Orthorhombic Al5P3O3 from first principles

Al5P3O3 was derived from Al5N3O3 (Pmm2) by replacing N by P.

Method
The geometry is from r2SCAN (our DFT code, 500 eV cutoff) under symmetry constraints. Values from the hybrid HSE06 (our DFT code), PBEsol (our DFT code) and the machine-learned potential SevenNet-0 follow a separate relaxation.

Computing times, on virtual CPUs of a shared AMD EPYC server
Method | k-points | One run
r2SCAN (our DFT code) | 7×2×5 | 38 s on 1 CPU
PBEsol (our DFT code) | 7×2×5 | 20 s on 1 CPU
SCAN (VASP) | 7×2×5 | not given
HSE06 (our DFT code) | 7×2×5 | 52 s on 2 CPUs
SevenNet-0 | n/a | under 1 s on 1 CPU
One run is the wall time to compute the 11-atom cell from scratch, at fixed geometry with those k-points, plus any analysis of its bands, orbitals and charges, which differs between methods.

An atom moved by 0.8 Å as the cell relaxed, so its bonds may not be those that it was built with. The formation energy's elemental references include orthorhombic P.

Structure
The crystal is orthorhombic, Pmm2 (No. 25), with a = 3.504 Å, b = 10.695 Å, c = 5.244 Å. Its sites are P 1c (1/2, 0, 0.228), 2g (0, 0.1969, 0.731); O 1b (0, 1/2, 0.001), 2h (1/2, 0.3091, 0.209); Al 1a (0, 0, 0.942), 2g (0, 0.3467, 0.068), 2h (1/2, 0.1904, 0.450).

Stability
At 0 K, r2SCAN finds no imaginary vibration at the zone centre.

Properties
Property | r2SCAN | HSE06 | PBEsol | SevenNet-0
Band gap (eV) | 1.10 | 1.46 | 0.57 | n/a
Formation energy (eV/atom) | −1.642 | −1.580 | −1.465 | −1.481
Volume per atom (Å³) | 17.87 | 17.85 | 17.85 | 18.31
Bulk modulus (GPa) | n/a | 89 | 82 | 70
Harmonic-mean electron mass (m_e) | 0.399 | 0.386 | 0.347 | n/a
Harmonic-mean hole mass (m_e) | 0.42 | 0.40 | 0.39 | n/a
Shear modulus (GPa) | n/a | 40 | 35 | 26
Debye temperature from elasticity (K) | n/a | 529 | 496 | 429

In r2SCAN the gap is direct; the valence edge is mainly P p; the conduction edge is mainly Al p and Al s.